Relaxed structures: Na2GeO3

In Na2GeO3, one Ge atom in 6 was replaced by B, Ga or Sb. All runs used one cell of 36 atoms, in which the atoms and the lattice relaxed.

B substituting for Ge in Na2GeO3 (Cmc21), 1 in 6, spin-polarized, relaxed in PBEsol (Quantum ESPRESSO):
36
Lattice="0 -6.2242 -4.8585 -5.3514 3.1291 -4.8799 5.3514 3.1291 -4.8799" pbc="T T T"
Ge 0 1.062 -12.317
O 0 -0.63 -11.693
Ge 0 -1 -9.903
Ge 0 5.241 -9.896
Na -3.621 -0.954 -9.809
Na 3.621 -0.954 -9.809
Na -1.826 2.15 -9.693
Na 1.826 2.15 -9.693
O -1.495 -1.82 -9.62
O 1.495 -1.82 -9.62
O 0 0.661 -9.212
Ge 0 1.01 -7.4
O -1.455 -4.407 -7.27
O 1.455 -4.407 -7.27
Na -1.705 -2.096 -7.294
Na 1.705 -2.096 -7.294
Na -3.618 1.023 -7.316
Na 3.618 1.023 -7.316
Na -1.79 4.129 -7.303
Na 1.79 4.129 -7.303
O -1.495 1.866 -7.2
O 1.495 1.866 -7.2
O -3.858 -1.249 -7.131
O 3.858 -1.249 -7.131
O 0 -0.618 -6.651
B 0 -0.883 -5.136
Na -1.781 2.108 -4.872
Na 1.781 2.108 -4.872
O -1.119 -1.734 -4.787
O 1.119 -1.734 -4.787
O -3.874 1.271 -4.725
O 3.874 1.271 -4.725
O 0 0.486 -4.5
O 0 -5.546 -4.352
Ge 0 0.927 -2.733
O 0 -0.682 -1.925

Ga substituting for Ge in Na2GeO3 (Cmc21), 1 in 6, spin-polarized, relaxed in PBEsol (Quantum ESPRESSO):
36
Lattice="0 -6.3116 -4.9346 -5.4092 3.159 -4.9386 5.4092 3.159 -4.9386" pbc="T T T"
O 0 0.65 -14.29
Ge 0 1.015 -12.493
O 0 -0.673 -11.844
Ge 0 5.292 -10.059
Ge 0 -1.033 -10.04
Na -3.591 -1.053 -9.855
Na 3.591 -1.053 -9.855
Na -1.793 2.15 -9.87
Na 1.793 2.15 -9.87
O -1.479 -1.876 -9.747
O 1.479 -1.876 -9.747
O 0 0.673 -9.427
Ge 0 1.023 -7.62
Na -1.772 -2.146 -7.391
Na 1.772 -2.146 -7.391
Na -3.611 1.004 -7.39
Na 3.611 1.004 -7.39
Na -1.808 4.183 -7.423
Na 1.808 4.183 -7.423
O -3.925 -1.299 -7.264
O 3.925 -1.299 -7.264
O -1.48 1.893 -7.34
O 1.48 1.893 -7.34
O -1.487 -4.426 -7.225
O 1.487 -4.426 -7.225
O 0 -0.637 -6.978
Ga 0 -0.949 -5.114
Na -1.792 2.165 -4.971
Na 1.792 2.165 -4.971
O -1.486 -1.949 -4.781
O 1.486 -1.949 -4.781
O -3.922 1.29 -4.836
O 3.922 1.29 -4.836
O 0 0.77 -4.415
Ge 0 1.063 -2.636
O 0 -0.634 -1.97

Sb substituting for Ge in Na2GeO3 (Cmc21), 1 in 6, spin-polarized, relaxed in PBEsol (Quantum ESPRESSO):
36
Lattice="0 -6.3873 -4.9501 -5.5003 3.1457 -4.8898 5.5003 3.1457 -4.8898" pbc="T T T"
Ge 0 0.943 -12.457
O 0 -0.738 -11.777
Ge 0 -1.106 -9.974
Ge 0 5.262 -10.004
Na -3.616 -1.168 -9.805
Na 3.616 -1.168 -9.805
Na -1.745 2.091 -9.819
Na 1.745 2.091 -9.819
O -1.483 -1.948 -9.689
O 1.483 -1.948 -9.689
O 0 0.582 -9.306
Ge 0 0.993 -7.51
Na -1.825 4.165 -7.352
Na 1.825 4.165 -7.352
Na -1.86 -2.211 -7.35
Na 1.86 -2.211 -7.35
O -4.019 -1.353 -7.286
O 4.019 -1.353 -7.286
Na -3.584 0.928 -7.334
Na 3.584 0.928 -7.334
O -1.521 -4.499 -7.217
O 1.521 -4.499 -7.217
O -1.484 1.848 -7.248
O 1.484 1.848 -7.248
O 0 -0.694 -6.839
O -1.711 -2.048 -4.911
O 1.711 -2.048 -4.911
Sb 0 -1.127 -4.866
Na -1.862 2.182 -4.912
Na 1.862 2.182 -4.912
O -4.011 1.273 -4.83
O 4.011 1.273 -4.83
O 0 -5.746 -4.471
O 0 0.887 -4.412
Ge 0 1.135 -2.594
O 0 -0.613 -2.018
